Relaxed structures: W3Mo2

In W3Mo2, every Mo atom was replaced by Ti or Nb. Each began in the structure of W3Mo2, and the atoms and the lattice relaxed within its symmetry.

W3Mo2 (I4/mmm), relaxed in PBEsol (VASP):
{"group": "I4/mmm", "cell": {"a": 3.145, "c": 15.741}, "sites": [["Mo", "4e", 0, 0, 0.2996], ["W", "2b", 0, 0, 0.5], ["W", "4e", 0, 0, 0.1006]]}

W3Mo2 (I4/mmm), relaxed in LAK (VASP):
{"group": "I4/mmm", "cell": {"a": 3.189, "c": 15.948}, "sites": [["Mo", "4e", 0, 0, 0.3001], ["W", "2b", 0, 0, 0.5], ["W", "4e", 0, 0, 0.0998]]}

W3Ti2 (I4/mmm), relaxed in PBEsol (VASP):
{"group": "I4/mmm", "cell": {"a": 3.15, "c": 15.946}, "sites": [["Ti", "4e", 0, 0, 0.3056], ["W", "2b", 0, 0, 0.5], ["W", "4e", 0, 0, 0.099]]}

W3Nb2 (I4/mmm), relaxed in LAK (VASP):
{"group": "I4/mmm", "cell": {"a": 3.24, "c": 16.412}, "sites": [["Nb", "4e", 0, 0, 0.3038], ["W", "2b", 0, 0, 0.5], ["W", "4e", 0, 0, 0.0955]]}

W3Nb2 (I4/mmm), held on the lattice of W3Mo2, relaxed in PBEsol (VASP):
{"group": "I4/mmm", "cell": {"a": 3.145, "c": 15.741}, "sites": [["Nb", "4e", 0, 0, 0.3016], ["W", "2b", 0, 0, 0.5], ["W", "4e", 0, 0, 0.098]]}
